Ta7W4MoRu4 (Pmm2)

Ta7W4MoRu4 was derived from Nb7W4MoRu4 (Pmm2; itself made from Nb2WRu by substitution) by replacing Nb by Ta.

Method
We optimised the atoms and lattice with plane-wave PBEsol, keeping the symmetry. For comparison we relaxed it with the machine-learned potential PET-MAD-S 1.6 and r2SCAN.

Computing times, on virtual CPUs of a shared Intel Xeon (Granite Rapids) server
Method | k-points | One run
PBEsol | 8×4×5 | 4 min on 2 CPUs
r2SCAN | 8×4×5 | 2.8 min on 4 CPUs
PET-MAD-S 1.6 | n/a | under 1 s on 1 CPU
One run is the wall time to compute the 16-atom cell from scratch, at fixed geometry with those k-points, plus any analysis of its bands, orbitals and charges, which differs between methods.

The density of states is a broadened average over interpolated bands, and can be 20% or more from the value at the Fermi level itself.

Properties
Method | Formation energy (eV/atom) | Volume per atom (Å³) | Bulk modulus (GPa) | Density of states within 0.4 eV of E_F (states/eV per atom)
PBEsol | −0.206 | 15.85 | n/a | 0.52
PET-MAD-S 1.6 | −0.210 | 16.13 | 202 | n/a
r2SCAN | −0.249 | 16.12 | n/a | 0.45

It has no band gap in PBEsol.

Stability
At 0 K, PET-MAD-S 1.6 finds no imaginary vibration in a supercell of 64 atoms.

Structure
Orthorhombic, Pmm2 (No. 25), with a = 4.475 Å, b = 8.951 Å, c = 6.332 Å
Ta 2g (0, 0.251, 3/4), 2g (0, 0.251, 0.250), 1c (1/2, 0, 0.249), 1d (1/2, 1/2, 0.751), 1c (1/2, 0, 0.749)
Mo 1d (1/2, 1/2, 0.251)
Ru 1b (0, 1/2, 0.506), 1a (0, 0, 0.500), 2h (1/2, 0.249, 0.997)
W 1a (0, 0, 0.000), 1b (0, 1/2, 0.006), 2h (1/2, 0.253, 0.497)